Relaxed structures: CuIn

Hydrostatic pressure was applied to CuIn. The atoms and the lattice relaxed at each pressure.

CuIn (R-3m), unstable to distortion according to a learned potential, relaxed in PBE (VASP):
{"group": "R-3m", "cell": {"a": 3.192, "c": 12.644}, "sites": [["Cu", "3b", 0, 0, 0.5], ["In", "3a", 0, 0, 0]]}

CuIn (R-3m), unstable to distortion according to a learned potential, relaxed in LDA (GPAW):
{"group": "R-3m", "cell": {"a": 3.068, "c": 12.249}, "sites": [["Cu", "3b", 0, 0, 0.5], ["In", "3a", 0, 0, 0]]}

CuIn (R-3m), unstable to distortion according to a learned potential, relaxed in PBEsol (SIESTA):
{"group": "R-3m", "cell": {"a": 3.088, "c": 12.69}, "sites": [["Cu", "3b", 0, 0, 0.5], ["In", "3a", 0, 0, 0]]}

CuIn (R-3m), at 5 GPa, relaxed in PBE (VASP):
{"group": "R-3m", "cell": {"a": 3.097, "c": 12.563}, "sites": [["Cu", "3b", 0, 0, 0.5], ["In", "3a", 0, 0, 0]]}

CuIn (R-3m), at 5 GPa, relaxed in LDA (GPAW):
{"group": "R-3m", "cell": {"a": 3.006, "c": 12.166}, "sites": [["Cu", "3b", 0, 0, 0.5], ["In", "3a", 0, 0, 0]]}

CuIn (R-3m), at 5 GPa, relaxed in r2SCAN (VASP):
{"group": "R-3m", "cell": {"a": 3.062, "c": 12.442}, "sites": [["Cu", "3b", 0, 0, 0.5], ["In", "3a", 0, 0, 0]]}

CuIn (R-3m), at 5 GPa, relaxed in PBEsol (SIESTA):
{"group": "R-3m", "cell": {"a": 3.022, "c": 12.57}, "sites": [["Cu", "3b", 0, 0, 0.5], ["In", "3a", 0, 0, 0]]}

CuIn (R-3m), at 10 GPa, relaxed in PBE (VASP):
{"group": "R-3m", "cell": {"a": 3.039, "c": 12.44}, "sites": [["Cu", "3b", 0, 0, 0.5], ["In", "3a", 0, 0, 0]]}

CuIn (R-3m), at 10 GPa, relaxed in LDA (GPAW):
{"group": "R-3m", "cell": {"a": 2.96, "c": 12.077}, "sites": [["Cu", "3b", 0, 0, 0.5], ["In", "3a", 0, 0, 0]]}

CuIn (R-3m), at 10 GPa, relaxed in r2SCAN (VASP):
{"group": "R-3m", "cell": {"a": 3.01, "c": 12.336}, "sites": [["Cu", "3b", 0, 0, 0.5], ["In", "3a", 0, 0, 0]]}

CuIn (R-3m), at 10 GPa, relaxed in PBEsol (SIESTA):
{"group": "R-3m", "cell": {"a": 2.972, "c": 12.472}, "sites": [["Cu", "3b", 0, 0, 0.5], ["In", "3a", 0, 0, 0]]}

CuIn (R-3m), at 15 GPa, relaxed in PBE (VASP):
{"group": "R-3m", "cell": {"a": 2.991, "c": 12.341}, "sites": [["Cu", "3b", 0, 0, 0.5], ["In", "3a", 0, 0, 0]]}

CuIn (R-3m), at 15 GPa, relaxed in LDA (GPAW):
{"group": "R-3m", "cell": {"a": 2.92, "c": 12.015}, "sites": [["Cu", "3b", 0, 0, 0.5], ["In", "3a", 0, 0, 0]]}

CuIn (R-3m), at 15 GPa, relaxed in r2SCAN (VASP):
{"group": "R-3m", "cell": {"a": 2.962, "c": 12.277}, "sites": [["Cu", "3b", 0, 0, 0.5], ["In", "3a", 0, 0, 0]]}

CuIn (R-3m), at 15 GPa, relaxed in PBEsol (SIESTA):
{"group": "R-3m", "cell": {"a": 2.931, "c": 12.386}, "sites": [["Cu", "3b", 0, 0, 0.5], ["In", "3a", 0, 0, 0]]}

CuIn (R-3m), at 20 GPa, relaxed in PBE (VASP):
{"group": "R-3m", "cell": {"a": 2.948, "c": 12.277}, "sites": [["Cu", "3b", 0, 0, 0.5], ["In", "3a", 0, 0, 0]]}

CuIn (R-3m), at 20 GPa, relaxed in LDA (GPAW):
{"group": "R-3m", "cell": {"a": 2.884, "c": 11.965}, "sites": [["Cu", "3b", 0, 0, 0.5], ["In", "3a", 0, 0, 0]]}

CuIn (R-3m), at 20 GPa, relaxed in r2SCAN (VASP):
{"group": "R-3m", "cell": {"a": 2.923, "c": 12.211}, "sites": [["Cu", "3b", 0, 0, 0.5], ["In", "3a", 0, 0, 0]]}

CuIn (R-3m), at 20 GPa, relaxed in PBEsol (SIESTA):
{"group": "R-3m", "cell": {"a": 2.898, "c": 12.305}, "sites": [["Cu", "3b", 0, 0, 0.5], ["In", "3a", 0, 0, 0]]}
